Relaxed structures: Ge5Si3

The amount of Al in Ge5Si3 was varied, by putting it in place of one Ge atom (site 3 of 5) in cells of 32 and 8 atoms. In each cell the atoms and the lattice relaxed.

Ge5Si3 (P3m1), relaxed in r2SCAN (VASP):
{"group": "P3m1", "cell": {"a": 3.935, "c": 12.924}, "sites": [["Ge", "1a", 0, 0, 0.5885], ["Ge", "1a", 0, 0, 0.9108], ["Ge", "1b", "1/3", "2/3", 0.6544], ["Ge", "1b", "1/3", "2/3", 0.8449], ["Ge", "1c", "2/3", "1/3", 0.1575], ["Si", "1a", 0, 0, 0.0957], ["Si", "1a", 0, 0, 0.403], ["Si", "1c", "2/3", "1/3", 0.3453]]}

Ge5Si3 (P3m1), relaxed in optB88-vdW (CP2K):
{"group": "P3m1", "cell": {"a": 3.987, "c": 13.112}, "sites": [["Ge", "1a", 0, 0, 0.5874], ["Ge", "1a", 0, 0, 0.9116], ["Ge", "1b", "1/3", "2/3", 0.654], ["Ge", "1b", "1/3", "2/3", 0.8451], ["Ge", "1c", "2/3", "1/3", 0.158], ["Si", "1a", 0, 0, 0.0961], ["Si", "1a", 0, 0, 0.4022], ["Si", "1c", "2/3", "1/3", 0.3457]]}

Al substituting for Ge (site 3 of 5) in Ge5Si3 (P3m1), 5% Al, relaxed in r2SCAN (VASP):
{"group": "P3m1", "cell": {"a": 7.867, "c": 12.969}, "sites": [["Al", "1a", 0, 0, 0.6574], ["Ge", "1a", 0, 0, 0.8454], ["Ge", "1b", "1/3", "2/3", 0.5896], ["Ge", "1b", "1/3", "2/3", 0.9096], ["Ge", "1c", "2/3", "1/3", 0.1581], ["Ge", "3d", 0.1669, 0.3338, 0.1578], ["Ge", "3d", 0.3305, 0.1653, 0.5866], ["Ge", "3d", 0.332, 0.166, 0.9127], ["Ge", "3d", 0.5008, 0.0017, 0.844], ["Ge", "3d", 0.502, 0.0039, 0.6537], ["Si", "1b", "1/3", "2/3", 0.0948], ["Si", "1b", "1/3", "2/3", 0.4038], ["Si", "1c", "2/3", "1/3", 0.3436], ["Si", "3d", 0.1667, 0.3334, 0.3454], ["Si", "3d", 0.3344, 0.1672, 0.0965], ["Si", "3d", 0.3353, 0.1677, 0.4026]]}

Al substituting for Ge (site 3 of 5) in Ge5Si3 (P3m1), 5% Al, relaxed in PBE (GPAW):
{"group": "P3m1", "cell": {"a": 7.965, "c": 13.129}, "sites": [["Al", "1a", 0, 0, 0.6576], ["Ge", "1a", 0, 0, 0.8456], ["Ge", "1b", "1/3", "2/3", 0.5889], ["Ge", "1b", "1/3", "2/3", 0.9101], ["Ge", "1c", "2/3", "1/3", 0.1588], ["Ge", "3d", 0.1669, 0.3338, 0.1581], ["Ge", "3d", 0.3293, 0.1647, 0.5861], ["Ge", "3d", 0.3321, 0.1661, 0.9131], ["Ge", "3d", 0.5008, 0.0016, 0.8439], ["Ge", "3d", 0.5021, 0.0042, 0.6531], ["Si", "1b", "1/3", "2/3", 0.0952], ["Si", "1b", "1/3", "2/3", 0.4031], ["Si", "1c", "2/3", "1/3", 0.3443], ["Si", "3d", 0.1667, 0.3335, 0.3457], ["Si", "3d", 0.3345, 0.1672, 0.0969], ["Si", "3d", 0.3351, 0.1676, 0.4019]]}

Al substituting for Ge (site 3 of 5) in Ge5Si3 (P3m1), 5% Al, relaxed in optB88-vdW (CP2K):
{"group": "P3m1", "cell": {"a": 7.967, "c": 13.151}, "sites": [["Al", "1a", 0, 0, 0.6574], ["Ge", "1a", 0, 0, 0.8444], ["Ge", "1b", "1/3", "2/3", 0.5886], ["Ge", "1b", "1/3", "2/3", 0.9105], ["Ge", "1c", "2/3", "1/3", 0.159], ["Ge", "3d", 0.1669, 0.3337, 0.1583], ["Ge", "3d", 0.3277, 0.1639, 0.5859], ["Ge", "3d", 0.3316, 0.1658, 0.9134], ["Ge", "3d", 0.5009, 0.0017, 0.8439], ["Ge", "3d", 0.5023, 0.0047, 0.6529], ["Si", "1b", "1/3", "2/3", 0.0953], ["Si", "1b", "1/3", "2/3", 0.403], ["Si", "1c", "2/3", "1/3", 0.3445], ["Si", "3d", 0.1667, 0.3334, 0.3458], ["Si", "3d", 0.3344, 0.1672, 0.0969], ["Si", "3d", 0.3351, 0.1676, 0.402]]}

Al substituting for Ge (site 3 of 5) in Ge5Si3 (P3m1), 20% Al, relaxed in r2SCAN (VASP):
8
Lattice="1.9517 -3.3804 0 -3.9034 0 0 0 0 -13.2511" pbc="T T T"
Ge 0 0 -12.15
Ge -1.952 -1.127 -11.228
Al -1.952 -1.127 -8.749
Ge 0 0 -7.668
Si 0 0 -5.298
Si 0 -2.254 -4.525
Ge 0 -2.254 -2.102
Si 0 0 -1.285

Al substituting for Ge (site 3 of 5) in Ge5Si3 (P3m1), 20% Al, relaxed in PBE (GPAW):
8
Lattice="1.9756 -3.4218 0 -3.9511 0 0 0 0 -13.395" pbc="T T T"
Ge 0 0 -12.281
Ge -1.976 -1.141 -11.346
Al -1.976 -1.141 -8.836
Ge 0 0 -7.752
Si 0 0 -5.348
Si 0 -2.281 -4.584
Ge 0 -2.281 -2.128
Si 0 0 -1.305

Al substituting for Ge (site 3 of 5) in Ge5Si3 (P3m1), 20% Al, relaxed in optB88-vdW (CP2K):
8
Lattice="1.9759 -3.4224 0 -3.9518 0 0 0 0 -13.4063" pbc="T T T"
Ge 0 0 -12.298
Ge -1.976 -1.141 -11.331
Al -1.976 -1.141 -8.827
Ge 0 0 -7.768
Si 0 0 -5.362
Si 0 -2.282 -4.596
Ge 0 -2.282 -2.138
Si 0 0 -1.306
